CaMoO2S (P4/mmm)

CaMoO2S was built from SrTiO2S (P4/mmm; itself made from SrTiO3 by substitution) by replacing Ti by Mo, then replacing Sr by Ca.

VASP relaxed the cell in PBEsol, with PBE PAW potentials (O, S, Ca_sv, Mo_sv), a 520 eV cutoff, Gaussian smearing of 0.1 eV. A copy was also relaxed with the machine-learned potential MACE-MPA-0.

Computing times, on virtual CPUs of a shared server
Method | k-points | One run
PBEsol (VASP) | 10×10×8 | 2 min on 1 CPU
r2SCAN (VASP) | 10×10×8 | 2.8 min on 2 CPUs
MACE-MPA-0 | n/a | under 1 s on 1 CPU
One run is the wall time to compute the 5-atom cell from scratch, at fixed geometry with those k-points, plus any analysis of its bands, orbitals and charges, which differs between methods.

A machine-learned potential finds that this structure, once disturbed, distorts and gains at least 117 meV per atom. The density of states is a broadened average over interpolated bands, and can be 20% or more from the value at the Fermi level itself. The formation energy's elemental references include the S8 molecule.

The crystal is tetragonal (P4/mmm). Its primitive cell in fractional coordinates:
a, b, c = 3.888, 3.888, 4.917 Å; α, β, γ = 90°, 90°, 90°
O 0 0.5 0.5
O 0.5 0 0.5
S 0.5 0.5 0
Mo 0.5 0.5 0.5
Ca 0 0 0

At 0 K, MACE-MPA-0 finds it unstable, with imaginary vibration at the zone centre (down to 220i cm⁻¹).

Property | Method and value
Formation energy (eV/atom) | PBEsol gives −1.915
Volume per atom (Å³) | PBEsol gives 14.87, MACE-MPA-0 gives 16.70
Bulk modulus (GPa) | MACE-MPA-0 gives 97
Density of states at E_F (states/eV per atom) | PBEsol gives 0.47

It has no band gap in PBEsol, and the states at the Fermi level are mainly Mo d.